Relaxed structures: AuCu2Sn3

The amount of Pb in AuCu2Sn3 was varied, by putting it in place of one Sn atom (site 6 of 6) in cells of 36, 24 and 12 atoms. In each cell the atoms and the lattice relaxed.

Pb substituting for Sn (site 6 of 6) in AuCu2Sn3 (Cm), 5.56% Pb, relaxed in PBE:
36
Lattice="6.4349 -6.4524 0.0324 -6.4349 -6.4524 -0.0324 0.0302 0 -9.1026" pbc="T T T"
Sn -1.75 -10.762 -8.861
Pb -1.748 -6.452 -8.858
Sn -1.75 -2.143 -8.861
Cu 2.152 -8.602 -7.59
Cu -4.345 -6.452 -7.553
Cu 2.152 -4.303 -7.59
Sn -0.433 -8.613 -6.474
Sn -0.433 -4.292 -6.474
Sn 5.969 -6.452 -6.436
Cu 4.191 -8.601 -6.097
Cu 4.191 -4.304 -6.097
Cu -2.282 -6.452 -6.034
Sn -3.873 -8.616 -5.928
Sn 2.559 -6.452 -5.91
Sn -3.873 -4.289 -5.928
Au -0.022 -10.752 -4.673
Au -0.016 -6.452 -4.689
Au -0.022 -2.153 -4.673
Sn 4.007 -8.594 -3.219
Sn -2.39 -6.452 -3.195
Sn 4.007 -4.311 -3.219
Au -4.198 -8.586 -3.002
Au 2.234 -6.452 -2.977
Au -4.198 -4.319 -3.002
Sn 0.342 -8.604 -2.702
Sn -6.117 -6.452 -2.733
Sn 0.342 -4.301 -2.702
Cu -2.06 -8.675 -1.451
Cu -2.06 -4.23 -1.451
Cu 4.35 -6.452 -1.379
Sn 1.81 -10.776 -0.131
Sn 1.779 -6.452 -0.144
Sn 1.81 -2.128 -0.131
Cu 0.07 -8.672 -0.011
Cu -6.403 -6.452 -0.037
Cu 0.07 -4.233 -0.011

Pb substituting for Sn (site 6 of 6) in AuCu2Sn3 (Cm), 8.33% Pb, relaxed in PBE:
24
Lattice="-6.4352 2.1517 -0.0388 0.0001 8.6072 0.0263 0.0119 -4.3313 -9.144" pbc="T T T"
Pb -1.771 -2.177 -8.908
Sn -1.76 2.117 -8.867
Cu -4.293 2.125 -7.642
Cu -4.358 6.435 -7.576
Sn -0.438 -0.007 -6.499
Sn -0.474 4.282 -6.478
Cu -2.256 2.128 -6.13
Cu -2.282 6.44 -6.066
Sn -3.88 -0.016 -5.968
Sn -3.887 4.274 -5.949
Au -0.021 -2.168 -4.707
Au -0.03 2.133 -4.684
Sn -2.421 2.145 -3.236
Sn -2.43 6.448 -3.247
Au -4.213 -0.005 -3.02
Au -4.212 4.29 -3.007
Sn -6.111 2.139 -2.746
Sn -6.113 6.441 -2.735
Cu -2.078 4.375 -1.442
Cu -2.07 8.536 -1.435
Sn -4.654 4.309 -0.16
Sn -4.605 8.612 -0.142
Cu -6.362 6.517 -0.041
Cu -6.371 10.697 -0.024

Pb substituting for Sn (site 6 of 6) in AuCu2Sn3 (Cm), 16.7% Pb, relaxed in PBE:
12
Lattice="0 -4.3221 0 6.4596 2.1611 0.03 -0.0339 0 9.1333" pbc="T T T"
Pb 4.676 0 0.276
Cu 2.077 0 1.582
Sn 5.969 -2.161 2.672
Cu 4.138 0 3.095
Sn 2.536 -2.161 3.208
Au 6.406 0 4.461
Sn 3.992 0 5.914
Au 2.2 -2.161 6.152
Sn 0.311 0 6.411
Cu 4.369 -2.161 7.66
Sn 1.788 -2.161 9.007
Cu 0.076 0 9.106

Pb substituting for Sn (site 6 of 6) in AuCu2Sn3 (Cm), 16.7% Pb, relaxed in r2SCAN:
12
Lattice="0 -4.2657 0 6.383 2.1328 0.0429 -0.0148 0 9.0114" pbc="T T T"
Pb 4.625 0 0.276
Cu 2.055 0 1.562
Sn 5.895 -2.133 2.651
Cu 4.096 0 3.056
Sn 2.515 -2.133 3.165
Au 6.34 0 4.415
Sn 3.957 0 5.844
Au 2.189 -2.133 6.076
Sn 0.321 0 6.33
Cu 4.333 -2.133 7.571
Sn 1.785 -2.133 8.896
Cu 0.091 0 8.99
